Orthorhombic NbWS4 from first principles

The starting structure is that of WS2 (P6_3/mmc), with 1/2 of the W replaced by Nb in one ordered arrangement.

Method
We optimised the atoms and lattice with plane-wave PBE+D3(BJ) in GPAW, keeping the symmetry.

Computing times, on virtual CPUs of a shared server
Method | k-points | One run
PBE+D3(BJ) (GPAW) | 10×3×6 | 1.9 min on 6 CPUs
One run is the wall time to compute the 12-atom cell from scratch, at fixed geometry with those k-points, plus any analysis of its bands, orbitals and charges, which differs between methods.

The density of states is a broadened average over interpolated bands, and can be 20% or more from the value at the Fermi level itself. The formation energy's elemental references include the S8 molecule.

Properties
Property | PBE+D3(BJ)
Formation energy (eV/atom) | −1.070
Volume per atom (Å³) | 18.02
Density of states within 0.4 eV of E_F (states/eV per atom) | 0.43

It has no band gap in PBE+D3(BJ), and the states at the Fermi level are mainly Nb d, W d and S p.

Structure
The crystal is orthorhombic (Pmmn). Its primitive cell in extended XYZ format, in Å:
12
Lattice="3.23 0 0 0 11.9412 0 0 0 5.6059" pbc="T T T"
S 1.615 4.395 3.303
S 1.615 10.398 5.16
S 1.615 7.546 3.303
S 1.615 1.544 5.16
S 0 4.427 0.446
S 0 10.366 2.302
S 0 7.514 0.446
S 0 1.576 2.302
Nb 1.615 0 3.238
Nb 0 5.971 2.368
W 1.615 5.971 5.124
W 0 0 0.482